Relaxed structures: Co2Pd

The outermost plane of Co on both faces of a (001) film of Co2Pd was replaced by Mn, Fe or Ni. The film has 9 atoms in its cell. They relaxed, at the in-plane lattice that an earlier step gave it.

A (001) film of Co2Pd, about 12 Å thick ({110} on the underlying cubic axes), spin-polarized, relaxed in PBEsol (VASP):
9
Lattice="2.5883 0 0 0 3.4944 0 0 0 23.7364" pbc="T T F"
Co 1.294 1.747 6.739
Pd 0 0 7.881
Co 1.294 1.747 9.312
Co 0 0 10.464
Pd 1.294 1.747 11.868
Co 0 0 13.273
Co 1.294 1.747 14.425
Pd 0 0 15.855
Co 1.294 1.747 16.998

A (001) film of Co2Pd, about 12 Å thick ({110} on the underlying cubic axes), with Mn for the outermost Co, spin-polarized, relaxed in PBEsol (VASP):
9
Lattice="2.5883 0 0 0 3.4944 0 0 0 23.2667" pbc="T T F"
Mn 1.294 1.747 6.25
Pd 0 0 7.618
Co 1.294 1.747 9.105
Co 0 0 10.203
Pd 1.294 1.747 11.633
Co 0 0 13.064
Co 1.294 1.747 14.162
Pd 0 0 15.649
Mn 1.294 1.747 17.017

A (001) film of Co2Pd, about 12 Å thick ({110} on the underlying cubic axes), with Fe for the outermost Co, spin-polarized, relaxed in PBEsol (VASP):
9
Lattice="2.5883 0 0 0 3.4944 0 0 0 23.2667" pbc="T T F"
Fe 1.294 1.747 6.406
Pd 0 0 7.63
Co 1.294 1.747 9.085
Co 0 0 10.207
Pd 1.294 1.747 11.633
Co 0 0 13.06
Co 1.294 1.747 14.182
Pd 0 0 15.637
Fe 1.294 1.747 16.861

A (001) film of Co2Pd, about 12 Å thick ({110} on the underlying cubic axes), with Ni for the outermost Co, spin-polarized, relaxed in PBEsol (VASP):
9
Lattice="2.5883 0 0 0 3.4944 0 0 0 23.2667" pbc="T T F"
Ni 1.294 1.747 6.489
Pd 0 0 7.684
Co 1.294 1.747 9.076
Co 0 0 10.243
Pd 1.294 1.747 11.633
Co 0 0 13.024
Co 1.294 1.747 14.191
Pd 0 0 15.582
Ni 1.294 1.747 16.778
